Computed properties of WGeC2 (P3m1)

WGeC2 was derived from WSiC2 (P63mc; itself made from SiC by substitution) by rearranging the Si and W atoms into a pattern of space group P3m1, then replacing Si by Ge.

GPAW relaxed the cell in PBEsol, with GPAW's PBE PAW data sets, plane waves to 550 eV, Gaussian smearing of 0.1 eV. A copy was also relaxed with the machine-learned potential MACE-MPA-0.

Computing times, on virtual CPUs of a shared server
Method | k-points | One run
PBEsol (GPAW) | 11×11×2 | 2.1 min on 8 CPUs
r2SCAN+rVV10 (VASP) | 11×11×2 | not given
MACE-MPA-0 | n/a | under 1 s on 1 CPU
One run is the wall time to compute the 16-atom cell from scratch, at fixed geometry with those k-points, plus any analysis of its bands, orbitals and charges, which differs between methods.

The density of states is a broadened average over interpolated bands, and can be 20% or more from the value at the Fermi level itself. The formation energy's elemental references include diamond-cubic C.

The crystal is trigonal (P3m1). Its primitive cell in extended XYZ format, in Å:
16
Lattice="1.592 2.7575 0 -3.1841 0 0 0 0 22.4719" pbc="T T T"
C 0 1.838 2.938
C 0 1.838 13.91
C -1.592 0.919 8.336
C -1.592 0.919 19.591
C 0 0 5.667
C 0 0 16.841
C 0 0 10.988
C 0 0 22.471
Ge 0 0 3.667
Ge 0 0 9.004
Ge -1.592 0.919 6.34
Ge -1.592 0.919 17.533
W 0 0 14.772
W 0 0 20.47
W 0 1.838 0.869
W 0 1.838 11.951

Formation energy (eV/atom): PBEsol gives 0.535, MACE-MPA-0 gives 0.412
Volume per atom (Å³): PBEsol gives 12.33, MACE-MPA-0 gives 12.32
Density of states within 0.4 eV of E_F (states/eV per atom): PBEsol gives 0.33

It has no band gap in PBEsol, and the states at the Fermi level are mainly W d.

At 0 K, MACE-MPA-0 finds a vibration that is very soft or unstable. In PBEsol it is unstable against its elements.